Crystal record: Fe6AgNi (P-6m2)

This crystal was built from Co6PtNi (P-6m2; itself made from Co3Ni by substitution) by replacing Pt by Ag, then replacing Co by Fe.

Method
The geometry is from PBEsol (VASP, 450 eV cutoff) under symmetry constraints. Single-point runs followed with revTPSS (VASP) and all-electron LDA (VWN) (FLEUR). Values from the machine-learned potential MACE-MPA-0 follow a separate relaxation.

Computing times, on virtual CPUs of a shared AMD EPYC server
Method | k-points | One run
PBEsol (VASP) | 9×9×10 | not given
LDA (VWN) (FLEUR) | 9×9×10 | 20 min on 8 CPUs
revTPSS (VASP) | 9×9×10 | not given
MACE-MPA-0 | n/a | under 1 s on 1 CPU
One run is the wall time to compute the 8-atom cell from scratch, at fixed geometry with those k-points, plus any analysis of its bands, orbitals and charges, which differs between methods.

The density of states is a broadened average over interpolated bands, and can be 20% or more from the value at the Fermi level itself. Bulk Fe6AgNi was computed with parallel spins. At its relaxed geometry under PBEsol, one antiparallel start ends about 35 meV per magnetic atom higher, and no other order was tried.

Structure
The crystal is hexagonal (P-6m2). Its primitive cell in extended XYZ format, in Å:
8
Lattice="0 2.5445 -4.4072 0 2.5445 4.4072 4.053 0 0" pbc="T T T"
Fe 0 1.171 0.676
Fe 2.027 2.545 -2.984
Fe 2.027 1.232 -0.711
Fe 2.027 3.857 -0.711
Fe 0 2.545 3.056
Fe 0 3.918 0.676
Ni 0 2.545 -1.469
Ag 2.027 2.545 1.469

Properties
Formation energy (eV/atom): PBEsol gives 0.280, MACE-MPA-0 gives 0.230
Spin moment per atom (μB): PBEsol gives 1.39, revTPSS gives 1.93, LDA (VWN) gives 1.18
Volume per atom (Å³): PBEsol gives 11.36, MACE-MPA-0 gives 12.62
Bulk modulus (GPa): MACE-MPA-0 gives 129
Density of states at E_F (states/eV per atom): PBEsol gives 1.52, revTPSS gives 1.25, LDA (VWN) gives 1.58

It has no band gap in PBEsol, and the states at the Fermi level are mainly Fe d.

Stability
At 0 K, MACE-MPA-0 finds no imaginary vibration in a supercell of 64 atoms. In PBEsol it is unstable against its elements.